Hexagonal Y2LuMn3O9 from first principles

The starting structure is that of LuFeO3 (P63cm), with Fe replaced by Mn, and the Lu on one of its sites replaced by Y. With the Lu_3 pseudopotential, Lu's bonds to O and F come out up to about 1% shorter than in all-electron runs with the same functional, and volumes up to 4% smaller.

VASP relaxed the atoms and the lattice in PBE+U, with PBE PAW potentials (O, Mn_pv, Y_sv, Lu_3), a 520 eV cutoff, Gaussian smearing of 0.05 eV, U = 3.9 eV on Mn d and 4×4×2 k-points along the computed cell's own vectors. r2SCAN was run once at that geometry, with no U, from the same starting spins. The spins are collinear and spin–orbit coupling is left out, so no moment has an orbital part. An atom's moment is the part within a sphere round it, so the atoms' moments needn't add up to the cell's. In a test, such moments on V to Ni lay typically 0.2 to 0.4 μB from measured ordered moments. In a test, a search of spin orders like the one below ended with antiparallel spins for three in four known antiferromagnets, and with parallel ones for seven in eight ferromagnets.

Computing times, on virtual CPUs of a shared server
Method | k-points | Work | Runs | Total CPU time
PBE+U (VASP) | 4×4×2 | 1 cell of 30 atoms, relaxed | 6 | 4.8 h
r2SCAN (VASP) | 4×4×2 | 1 cell of 30 atoms, fixed geometry | 1 | 2.8 h
A total includes any relaxation, mostly from another method's geometry, and further runs for band edges, spin states, other properties or references, whose cells and meshes can differ.

The PBE+U formation energy is against the pure elements, each relaxed by the same method but with no U on Mn. It includes the fitted corrections of Wang et al. (2021) that the Materials Project uses: −0.687 eV for each O and −1.668 eV for each Mn. In a test on known compounds, such values lay typically 0.05 eV per atom from measured enthalpies, and over 0.18 in one case of ten. It doesn't show whether the crystal is stable against other compounds.

The crystal is hexagonal (P63cm). Its 30-atom cell in JSON:
{"lattice_angstrom": [[6.163, 0.0, 0.0], [-3.0815, 5.3374, 0.0], [0.0, 0.0, 11.4914]], "species": ["O", "O", "O", "O", "O", "O", "O", "O", "O", "O", "O", "O", "O", "O", "O", "O", "O", "O", "Mn", "Mn", "Mn", "Mn", "Mn", "Mn", "Y", "Y", "Y", "Y", "Lu", "Lu"], "fractional": [[0.0, 0.3004, 0.8332], [0.3004, 0.0, 0.8332], [0.6996, 0.6996, 0.8332], [0.0, 0.6996, 0.3332], [0.6996, 0.0, 0.3332], [0.3004, 0.3004, 0.3332], [0.0, 0.646, 0.6629], [0.646, 0.0, 0.6629], [0.354, 0.354, 0.6629], [0.0, 0.354, 0.1629], [0.354, 0.0, 0.1629], [0.646, 0.646, 0.1629], [0.0, 0.0, 0.5257], [0.0, 0.0, 0.0257], [0.3333, 0.6667, 0.9772], [0.6667, 0.3333, 0.9772], [0.6667, 0.3333, 0.4772], [0.3333, 0.6667, 0.4772], [0.0, 0.3305, 0.9982], [0.3305, 0.0, 0.9982], [0.6695, 0.6695, 0.9982], [0.0, 0.6695, 0.4982], [0.6695, 0.0, 0.4982], [0.3305, 0.3305, 0.4982], [0.3333, 0.6667, 0.7669], [0.6667, 0.3333, 0.7669], [0.6667, 0.3333, 0.2669], [0.3333, 0.6667, 0.2669], [0.0, 0.0, 0.7233], [0.0, 0.0, 0.2233]]}

Spin moments in μB, in the same order of atoms:
PBE+U: −0.02 −0.02 0.02 −0.02 0.02 0.02 −0.02 0.02 0.02 −0.02 −0.02 0.02 0.01 −0.01 0.00 0.00 0.00 0.00 3.85 3.85 −3.79 3.79 −3.85 −3.85 0.00 0.00 0.00 0.00 0.00 0.00
r2SCAN: 0.00 0.00 0.00 0.00 0.00 0.00 0.01 −0.01 −0.01 0.01 0.01 −0.01 −0.01 0.01 0.02 0.02 −0.02 −0.02 3.69 3.69 −3.61 3.61 −3.69 −3.69 0.00 0.00 0.00 0.00 0.00 0.00

Property | Method and value
Net spin moment of the 30-atom cell | PBE+U gives 0.00 μB, r2SCAN gives 0.00 μB
Formation energy | PBE+U gives −3.083 eV/atom
Volume | PBE+U gives 12.60 Å³ per atom

In PBE+U the state given has antiparallel spins that cancel, and a gap at the computed k-points. Its spins started with sizes of 5 μB on Mn. The crystal was first relaxed from a start with parallel spins, and two other patterns of signs were then tried at that geometry. The lower lay 2 meV per atom of Mn below the first state, so it was relaxed in its turn and is the one given. The first had parallel spins, with a net moment of 24.00 μB for this cell. So small a difference leaves the true order open. The relaxation kept the symmetry of the atoms and their starting spins. Any distortions of under 0.02 Å were then averaged out.